Relaxed structures: Ta2Nb3N5

One point defect at a time was put into Ta2Nb3N5: N vacancy (next to 6 Ta); Ta vacancy. The perfect cell has 40 atoms. Its lattice was held, and the atoms relaxed.

A neutral N vacancy (next to 6 Ta) in Ta2Nb3N5 (P-6m2), 40-atom cell, relaxed in PBEsol (VASP):
{"group": "P-6m2", "cell": {"a": 5.861, "c": 14.317}, "sites": [["N", "2g", 0, 0, 0.2009], ["N", "2g", 0, 0, 0.4006], ["N", "3j", 0.0015, 0.5008, 0], ["N", "6n", 0.0001, 0.5001, 0.4001], ["N", "6n", 0.0005, 0.5002, 0.1998], ["Nb", "1f", "2/3", "1/3", 0.5], ["Nb", "2i", "2/3", "1/3", 0.3011], ["Nb", "3k", 0.1667, 0.3334, 0.5], ["Nb", "6n", 0.1663, 0.3327, 0.3008], ["Ta", "2i", "2/3", "1/3", 0.1001], ["Ta", "6n", 0.1663, 0.3326, 0.1017]]}

A neutral Ta vacancy in Ta2Nb3N5 (P-6m2), 40-atom cell, relaxed in PBEsol (VASP):
{"group": "P3m1", "cell": {"a": 5.861, "c": 14.317}, "sites": [["N", "1b", "1/3", "2/3", 0.1996], ["N", "1b", "1/3", "2/3", 0.4001], ["N", "1b", "1/3", "2/3", 0.5999], ["N", "1b", "1/3", "2/3", 0.8036], ["N", "1b", "1/3", "2/3", 0.9967], ["N", "3d", 0.331, 0.1655, 0.1975], ["N", "3d", 0.3313, 0.1656, 0.6022], ["N", "3d", 0.3319, 0.1659, 0.4002], ["N", "3d", 0.3507, 0.1754, 0.0007], ["N", "3d", 0.3511, 0.1755, 0.7994], ["Nb", "1a", 0, 0, 0.2984], ["Nb", "1a", 0, 0, 0.5021], ["Nb", "1a", 0, 0, 0.7102], ["Nb", "3d", 0.0001, 0.5001, 0.2996], ["Nb", "3d", 0.0002, 0.5001, 0.5009], ["Nb", "3d", 0.5016, 0.0032, 0.7009], ["Ta", "1a", 0, 0, 0.0896], ["Ta", "3d", 0.5014, 0.0027, 0.0991], ["Ta", "3d", 0.5059, 0.0118, 0.8996]]}
